Crystal record: Li3Co4Ni2Ge3 (Imm2)

Li3Co4Ni2Ge3 was derived from MnCo2Ge (Fm-3m) by replacing Mn by Li, then replacing 33.3% of the Co by Ni in an ordered pattern.

The DFT code relaxed the cell in r2SCAN, with the DFT code's soft PAW datasets, plane waves to 500 eV, Gaussian smearing of 0.1 eV. A copy was also relaxed with the hybrid HISS and PBEsol.

Computing times, on virtual CPUs of a shared AMD EPYC server
Method | k-points | One run
r2SCAN | 8×8×8 | 3.3 min on 1 CPU
PBEsol | 8×8×8 | 1.8 min on 1 CPU
HISS | 8×8×8 | 3.6 min on 12 CPUs
One run is the wall time to compute the 12-atom cell from scratch, at fixed geometry with those k-points, plus any analysis of its bands, orbitals and charges, which differs between methods.

The properties listed below are for a state with no moment on Co or Ni. HISS tends to make a metal's bands too wide and its moments too large, so a GGA is often nearer to measurement. HISS is a doubly range-separated hybrid on PBE, with exact exchange only at middle range. The density of states is a broadened average over interpolated bands, and can be 20% or more from the value at the Fermi level itself.

The crystal is orthorhombic (Imm2). Its primitive cell in POSCAR format:
Li3Co4Ni2Ge3
1.0
2.7767 2.7767 0
0 0 5.5682
2.7761 -5.5528 2.7841
Li Co Ni Ge
3 4 2 3
Direct
0 0.0007 0
0.3336 0.6659 0.6672
0.6664 0.3331 0.3328
0.5 0.2506 0
0.5 0.7474 0
0.8311 0.4203 0.6623
0.1689 0.0826 0.3377
0.8331 0.9165 0.6661
0.1669 0.5827 0.3339
0 0.4938 0
0.336 0.1672 0.6721
0.664 0.8393 0.3279

At 0 K, r2SCAN finds no imaginary vibration at the zone centre. Its r2SCAN energy of mixing from LiCo2Ge and LiNi2Ge in the Fm-3m structure is −14 meV/atom.

Property | r2SCAN | HISS | PBEsol
Formation energy (eV/atom) | −0.181 | n/a | −0.311
Volume per atom (Å³) | 10.73 | 10.42 | 10.64
Bulk modulus (GPa) | n/a | n/a | 167
Density of states within 0.4 eV of E_F (states/eV per atom) | 0.38 | 0.15 | 0.45
Shear modulus (GPa) | n/a | n/a | 98

It has no band gap in r2SCAN, and the states at the Fermi level are mainly Co d. It has none in HISS either.